Relaxed structures: In2AlSb3

In In2AlSb3, one Al atom in 4 was replaced by Ga, Cd or Pb. All runs used one cell of 24 atoms, in which the atoms and the lattice relaxed.

Ga substituting for Al in In2AlSb3 (P3m1), 1 in 4, relaxed in PBE (VASP):
{"group": "P3m1", "cell": {"a": 9.196, "c": 11.264}, "sites": [["Al", "3d", 0.5, 0.0001, 0.6673], ["Ga", "1a", 0, 0, 0.6668], ["In", "1b", "1/3", "2/3", 0.3379], ["In", "1c", "2/3", "1/3", 0.9939], ["In", "3d", 0.1666, 0.3333, 0.994], ["In", "3d", 0.3335, 0.1668, 0.338], ["Sb", "1a", 0, 0, 0.4274], ["Sb", "1b", "1/3", "2/3", 0.0842], ["Sb", "1c", "2/3", "1/3", 0.7387], ["Sb", "3d", 0, 0.5, 0.428], ["Sb", "3d", 0.1668, 0.3335, 0.739], ["Sb", "3d", 0.3333, 0.1667, 0.0841]]}

Cd substituting for Al in In2AlSb3 (P3m1), 1 in 4, spin-polarized, relaxed in PBE (VASP):
{"group": "P3m1", "cell": {"a": 9.198, "c": 11.335}, "sites": [["Al", "3d", 0.0034, 0.5017, 0.6694], ["Cd", "1a", 0, 0, 0.6715], ["In", "1b", "1/3", "2/3", 0.3441], ["In", "1c", "2/3", "1/3", 0.9886], ["In", "3d", 0.1692, 0.3383, 0.9926], ["In", "3d", 0.332, 0.166, 0.3333], ["Sb", "1a", 0, 0, 0.4224], ["Sb", "1b", "1/3", "2/3", 0.0929], ["Sb", "1c", "2/3", "1/3", 0.7363], ["Sb", "3d", 0.1712, 0.3425, 0.7416], ["Sb", "3d", 0.3345, 0.1673, 0.0815], ["Sb", "3d", 0.5014, 0.0028, 0.4297]]}

Pb substituting for Al in In2AlSb3 (P3m1), 1 in 4, relaxed in PBE (VASP):
{"group": "P3m1", "cell": {"a": 9.307, "c": 11.327}, "sites": [["Al", "3d", 0.501, 0.002, 0.6653], ["In", "1b", "1/3", "2/3", 0.3441], ["In", "1c", "2/3", "1/3", 0.9918], ["In", "3d", 0.169, 0.338, 0.9988], ["In", "3d", 0.337, 0.1685, 0.3339], ["Pb", "1a", 0, 0, 0.6731], ["Sb", "1a", 0, 0, 0.4103], ["Sb", "1b", "1/3", "2/3", 0.0922], ["Sb", "1c", "2/3", "1/3", 0.738], ["Sb", "3d", 0.1808, 0.3616, 0.7452], ["Sb", "3d", 0.3348, 0.1674, 0.08], ["Sb", "3d", 0.5006, 0.0012, 0.4269]]}
